Relaxed structures: Ca2ZnNAs

In Ca2ZnNAs, one As atom in 6 was replaced by Si, Sn or Sb. All runs used one cell of 30 atoms, in which the atoms and the lattice relaxed.

Ca2ZnNAs (P4/mmm), relaxed in PBEsol:
{"group": "P4/mmm", "cell": {"a": 4.827, "c": 3.874}, "sites": [["As", "1c", 0.5, 0.5, 0], ["Ca", "2e", 0, 0.5, 0.5], ["N", "1b", 0, 0, 0.5], ["Zn", "1a", 0, 0, 0]]}

Ca2ZnNAs (P4/mmm), relaxed in r2SCAN+SOC:
{"group": "P4/mmm", "cell": {"a": 4.867, "c": 3.9}, "sites": [["As", "1c", 0.5, 0.5, 0], ["Ca", "2e", 0, 0.5, 0.5], ["N", "1b", 0, 0, 0.5], ["Zn", "1a", 0, 0, 0]]}

Ca2ZnNAs (P4/mmm), relaxed in HSE06:
{"group": "P4/mmm", "cell": {"a": 4.86, "c": 3.935}, "sites": [["As", "1c", 0.5, 0.5, 0], ["Ca", "2e", 0, 0.5, 0.5], ["N", "1b", 0, 0, 0.5], ["Zn", "1a", 0, 0, 0]]}

Si substituting for As in Ca2ZnNAs (P4/mmm), 1 in 6, relaxed in r2SCAN:
{"group": "I4/mmm", "cell": {"a": 6.941, "c": 23.14}, "sites": [["As", "2b", 0, 0, 0.5], ["As", "4e", 0, 0, 0.1637], ["As", "4e", 0, 0, 0.3312], ["Ca", "8f", 0.25, 0.25, 0.25], ["Ca", "16m", 0.2474, 0.2474, 0.4169], ["N", "4d", 0, 0.5, 0.25], ["N", "8g", 0, 0.5, 0.0844], ["Si", "2a", 0, 0, 0], ["Zn", "4c", 0, 0.5, 0], ["Zn", "8g", 0, 0.5, 0.1668]]}

Si substituting for As in Ca2ZnNAs (P4/mmm), 1 in 6, relaxed in PBEsol:
{"group": "I4/mmm", "cell": {"a": 6.88, "c": 22.992}, "sites": [["As", "2b", 0, 0, 0.5], ["As", "4e", 0, 0, 0.1637], ["As", "4e", 0, 0, 0.3313], ["Ca", "8f", 0.25, 0.25, 0.25], ["Ca", "16m", 0.2475, 0.2475, 0.417], ["N", "4d", 0, 0.5, 0.25], ["N", "8g", 0, 0.5, 0.0843], ["Si", "2a", 0, 0, 0], ["Zn", "4c", 0, 0.5, 0], ["Zn", "8g", 0, 0.5, 0.1668]]}

Si substituting for As in Ca2ZnNAs (P4/mmm), 1 in 6, relaxed in r2SCAN+SOC:
{"group": "I4/mmm", "cell": {"a": 6.94, "c": 23.141}, "sites": [["As", "2b", 0, 0, 0.5], ["As", "4e", 0, 0, 0.1638], ["As", "4e", 0, 0, 0.3312], ["Ca", "8f", 0.25, 0.25, 0.25], ["Ca", "16m", 0.2474, 0.2474, 0.4169], ["N", "4d", 0, 0.5, 0.25], ["N", "8g", 0, 0.5, 0.0844], ["Si", "2a", 0, 0, 0], ["Zn", "4c", 0, 0.5, 0], ["Zn", "8g", 0, 0.5, 0.1668]]}

Si substituting for As in Ca2ZnNAs (P4/mmm), 1 in 6, relaxed in HSE06:
{"group": "I4/mmm", "cell": {"a": 6.934, "c": 23.319}, "sites": [["As", "2b", 0, 0, 0.5], ["As", "4e", 0, 0, 0.1638], ["As", "4e", 0, 0, 0.3313], ["Ca", "8f", 0.25, 0.25, 0.25], ["Ca", "16m", 0.2475, 0.2475, 0.417], ["N", "4d", 0, 0.5, 0.25], ["N", "8g", 0, 0.5, 0.0844], ["Si", "2a", 0, 0, 0], ["Zn", "4c", 0, 0.5, 0], ["Zn", "8g", 0, 0.5, 0.1668]]}

Sn substituting for As in Ca2ZnNAs (P4/mmm), 1 in 6, relaxed in r2SCAN:
{"group": "I4/mmm", "cell": {"a": 6.979, "c": 23.21}, "sites": [["As", "2b", 0, 0, 0.5], ["As", "4e", 0, 0, 0.1628], ["As", "4e", 0, 0, 0.33], ["Ca", "8f", 0.25, 0.25, 0.25], ["Ca", "16m", 0.2427, 0.2427, 0.4153], ["N", "4d", 0, 0.5, 0.25], ["N", "8g", 0, 0.5, 0.0851], ["Sn", "2a", 0, 0, 0], ["Zn", "4c", 0, 0.5, 0], ["Zn", "8g", 0, 0.5, 0.1672]]}

Sn substituting for As in Ca2ZnNAs (P4/mmm), 1 in 6, relaxed in PBEsol:
{"group": "I4/mmm", "cell": {"a": 6.914, "c": 23.073}, "sites": [["As", "2b", 0, 0, 0.5], ["As", "4e", 0, 0, 0.1628], ["As", "4e", 0, 0, 0.33], ["Ca", "8f", 0.25, 0.25, 0.25], ["Ca", "16m", 0.2428, 0.2428, 0.4153], ["N", "4d", 0, 0.5, 0.25], ["N", "8g", 0, 0.5, 0.0849], ["Sn", "2a", 0, 0, 0], ["Zn", "4c", 0, 0.5, 0], ["Zn", "8g", 0, 0.5, 0.1672]]}

Sn substituting for As in Ca2ZnNAs (P4/mmm), 1 in 6, relaxed in r2SCAN+SOC:
{"group": "I4/mmm", "cell": {"a": 6.977, "c": 23.216}, "sites": [["As", "2b", 0, 0, 0.5], ["As", "4e", 0, 0, 0.1629], ["As", "4e", 0, 0, 0.3301], ["Ca", "8f", 0.25, 0.25, 0.25], ["Ca", "16m", 0.2427, 0.2427, 0.4153], ["N", "4d", 0, 0.5, 0.25], ["N", "8g", 0, 0.5, 0.0851], ["Sn", "2a", 0, 0, 0], ["Zn", "4c", 0, 0.5, 0], ["Zn", "8g", 0, 0.5, 0.1672]]}

Sn substituting for As in Ca2ZnNAs (P4/mmm), 1 in 6, relaxed in HSE06:
{"group": "I4/mmm", "cell": {"a": 6.975, "c": 23.382}, "sites": [["As", "2b", 0, 0, 0.5], ["As", "4e", 0, 0, 0.1629], ["As", "4e", 0, 0, 0.3302], ["Ca", "8f", 0.25, 0.25, 0.25], ["Ca", "16m", 0.2428, 0.2428, 0.4154], ["N", "4d", 0, 0.5, 0.25], ["N", "8g", 0, 0.5, 0.0851], ["Sn", "2a", 0, 0, 0], ["Zn", "4c", 0, 0.5, 0], ["Zn", "8g", 0, 0.5, 0.1672]]}

Sb substituting for As in Ca2ZnNAs (P4/mmm), 1 in 6, relaxed in r2SCAN:
{"group": "I4/mmm", "cell": {"a": 6.915, "c": 23.513}, "sites": [["As", "2b", 0, 0, 0.5], ["As", "4e", 0, 0, 0.1672], ["As", "4e", 0, 0, 0.3324], ["Ca", "8f", 0.25, 0.25, 0.25], ["Ca", "16m", 0.2458, 0.2458, 0.4148], ["N", "4d", 0, 0.5, 0.25], ["N", "8g", 0, 0.5, 0.0843], ["Sb", "2a", 0, 0, 0], ["Zn", "4c", 0, 0.5, 0], ["Zn", "8g", 0, 0.5, 0.1671]]}

Sb substituting for As in Ca2ZnNAs (P4/mmm), 1 in 6, relaxed in PBEsol:
{"group": "I4/mmm", "cell": {"a": 6.856, "c": 23.341}, "sites": [["As", "2b", 0, 0, 0.5], ["As", "4e", 0, 0, 0.1671], ["As", "4e", 0, 0, 0.3323], ["Ca", "8f", 0.25, 0.25, 0.25], ["Ca", "16m", 0.2458, 0.2458, 0.4149], ["N", "4d", 0, 0.5, 0.25], ["N", "8g", 0, 0.5, 0.0842], ["Sb", "2a", 0, 0, 0], ["Zn", "4c", 0, 0.5, 0], ["Zn", "8g", 0, 0.5, 0.1671]]}

Sb substituting for As in Ca2ZnNAs (P4/mmm), 1 in 6, relaxed in r2SCAN+SOC:
{"group": "I4/mmm", "cell": {"a": 6.914, "c": 23.516}, "sites": [["As", "2b", 0, 0, 0.5], ["As", "4e", 0, 0, 0.1674], ["As", "4e", 0, 0, 0.3324], ["Ca", "8f", 0.25, 0.25, 0.25], ["Ca", "16m", 0.2459, 0.2459, 0.4148], ["N", "4d", 0, 0.5, 0.25], ["N", "8g", 0, 0.5, 0.0843], ["Sb", "2a", 0, 0, 0], ["Zn", "4c", 0, 0.5, 0], ["Zn", "8g", 0, 0.5, 0.1672]]}

Sb substituting for As in Ca2ZnNAs (P4/mmm), 1 in 6, relaxed in HSE06:
{"group": "I4/mmm", "cell": {"a": 6.902, "c": 23.735}, "sites": [["As", "2b", 0, 0, 0.5], ["As", "4e", 0, 0, 0.1673], ["As", "4e", 0, 0, 0.3326], ["Ca", "8f", 0.25, 0.25, 0.25], ["Ca", "16m", 0.2462, 0.2462, 0.4149], ["N", "4d", 0, 0.5, 0.25], ["N", "8g", 0, 0.5, 0.0843], ["Sb", "2a", 0, 0, 0], ["Zn", "4c", 0, 0.5, 0], ["Zn", "8g", 0, 0.5, 0.1672]]}
